Relaxed structures: Pt3Pd3GeSi2

Biaxial strain was applied to Pt3Pd3GeSi2 in the (001) plane. Positive strain is tensile. Indices refer to the conventional cell of the ordered crystal (Amm2). On the hexagonal axes of the simpler crystal in which Pd and Pt aren't told apart, (001) is of the type {11-20}. The atoms and the rest of the lattice relaxed, so that the only stress is the imposed one.

Pt3Pd3GeSi2 (Amm2), relaxed in rSCAN (VASP):
{"group": "Amm2", "cell": {"a": 3.574, "b": 11.007, "c": 6.776}, "sites": [["Ge", "2b", 0.5, 0, 0.9865], ["Pd", "2b", 0.5, 0, 0.3855], ["Pd", "4d", 0, 0.1352, 0.1349], ["Pt", "2a", 0, 0, 0.7102], ["Pt", "4e", 0.5, 0.2109, 0.8333], ["Si", "4d", 0, 0.1668, 0.4907]]}

Pt3Pd3GeSi2 (Amm2), -2.4% biaxial strain in the (001) plane, relaxed in PBEsol (GPAW):
{"group": "Amm2", "cell": {"a": 3.404, "b": 11.04, "c": 6.89}, "sites": [["Ge", "2b", 0.5, 0, 0.992], ["Pd", "2b", 0.5, 0, 0.3855], ["Pd", "4d", 0, 0.1377, 0.1398], ["Pt", "2a", 0, 0, 0.7077], ["Pt", "4e", 0.5, 0.2026, 0.8252], ["Si", "4d", 0, 0.1676, 0.4924]]}

Pt3Pd3GeSi2 (Amm2), -2.4% biaxial strain in the (001) plane, relaxed in rSCAN (VASP):
{"group": "Amm2", "cell": {"a": 3.488, "b": 10.735, "c": 7.084}, "sites": [["Ge", "2b", 0.5, 0, 0.9843], ["Pd", "2b", 0.5, 0, 0.3861], ["Pd", "4d", 0, 0.1372, 0.1367], ["Pt", "2a", 0, 0, 0.7059], ["Pt", "4e", 0.5, 0.2114, 0.8384], ["Si", "4d", 0, 0.1649, 0.4868]]}

Pt3Pd3GeSi2 (Amm2), -1.2% biaxial strain in the (001) plane, relaxed in PBEsol (GPAW):
{"group": "Amm2", "cell": {"a": 3.446, "b": 11.175, "c": 6.738}, "sites": [["Ge", "2b", 0.5, 0, 0.9939], ["Pd", "2b", 0.5, 0, 0.3856], ["Pd", "4d", 0, 0.137, 0.1397], ["Pt", "2a", 0, 0, 0.7106], ["Pt", "4e", 0.5, 0.2012, 0.8199], ["Si", "4d", 0, 0.1686, 0.4953]]}

Pt3Pd3GeSi2 (Amm2), -1.2% biaxial strain in the (001) plane, relaxed in rSCAN (VASP):
{"group": "Amm2", "cell": {"a": 3.531, "b": 10.867, "c": 6.93}, "sites": [["Ge", "2b", 0.5, 0, 0.9848], ["Pd", "2b", 0.5, 0, 0.386], ["Pd", "4d", 0, 0.1361, 0.1358], ["Pt", "2a", 0, 0, 0.7081], ["Pt", "4e", 0.5, 0.2114, 0.8363], ["Si", "4d", 0, 0.1658, 0.4885]]}

Pt3Pd3GeSi2 (Amm2), +1.2% biaxial strain in the (001) plane, relaxed in PBEsol (GPAW):
{"group": "Amm2", "cell": {"a": 3.529, "b": 11.447, "c": 6.47}, "sites": [["Ge", "2b", 0.5, 0, 0.0033], ["Pd", "2b", 0.5, 0, 0.6132], ["Pd", "4d", 0, 0.1359, 0.8596], ["Pt", "2a", 0, 0, 0.2839], ["Pt", "4e", 0.5, 0.198, 0.1932], ["Si", "4d", 0, 0.1705, 0.497]]}

Pt3Pd3GeSi2 (Amm2), +1.2% biaxial strain in the (001) plane, relaxed in rSCAN (VASP):
{"group": "Amm2", "cell": {"a": 3.617, "b": 11.131, "c": 6.642}, "sites": [["Ge", "2b", 0.5, 0, 0.9862], ["Pd", "2b", 0.5, 0, 0.3849], ["Pd", "4d", 0, 0.1341, 0.1342], ["Pt", "2a", 0, 0, 0.7116], ["Pt", "4e", 0.5, 0.2107, 0.8309], ["Si", "4d", 0, 0.168, 0.4935]]}

Pt3Pd3GeSi2 (Amm2), +2.4% biaxial strain in the (001) plane, relaxed in PBEsol (GPAW):
{"group": "Amm2", "cell": {"a": 3.571, "b": 11.582, "c": 6.362}, "sites": [["Ge", "2b", 0.5, 0, 0.0025], ["Pd", "2b", 0.5, 0, 0.6122], ["Pd", "4d", 0, 0.1357, 0.8595], ["Pt", "2a", 0, 0, 0.2813], ["Pt", "4e", 0.5, 0.1969, 0.199], ["Si", "4d", 0, 0.1711, 0.4935]]}

Pt3Pd3GeSi2 (Amm2), +2.4% biaxial strain in the (001) plane, relaxed in rSCAN (VASP):
{"group": "Amm2", "cell": {"a": 3.66, "b": 11.263, "c": 6.471}, "sites": [["Ge", "2b", 0.5, 0, 0.0106], ["Pd", "2b", 0.5, 0, 0.6141], ["Pd", "4d", 0, 0.1335, 0.8641], ["Pt", "2a", 0, 0, 0.2858], ["Pt", "4e", 0.5, 0.206, 0.1797], ["Si", "4d", 0, 0.1702, 0.501]]}

Pt3Pd3GeSi2 (Amm2), +2.4% biaxial strain in the (001) plane, other dimensions held, relaxed in PBEsol (GPAW):
{"group": "Amm2", "cell": {"a": 3.571, "b": 11.582, "c": 6.592}, "sites": [["Ge", "2b", 0.5, 0, 0.0056], ["Pd", "2b", 0.5, 0, 0.617], ["Pd", "4d", 0, 0.1373, 0.8583], ["Pt", "2a", 0, 0, 0.2887], ["Pt", "4e", 0.5, 0.1977, 0.1885], ["Si", "4d", 0, 0.1707, 0.4976]]}

Pt3Pd3GeSi2 (Amm2), +2.4% biaxial strain in the (001) plane, other dimensions held, relaxed in rSCAN (VASP):
{"group": "Amm2", "cell": {"a": 3.66, "b": 11.263, "c": 6.783}, "sites": [["Ge", "2b", 0.5, 0, 0.9801], ["Pd", "2b", 0.5, 0, 0.3812], ["Pd", "4d", 0, 0.1346, 0.1318], ["Pt", "2a", 0, 0, 0.7075], ["Pt", "4e", 0.5, 0.2178, 0.8441], ["Si", "4d", 0, 0.166, 0.4898]]}
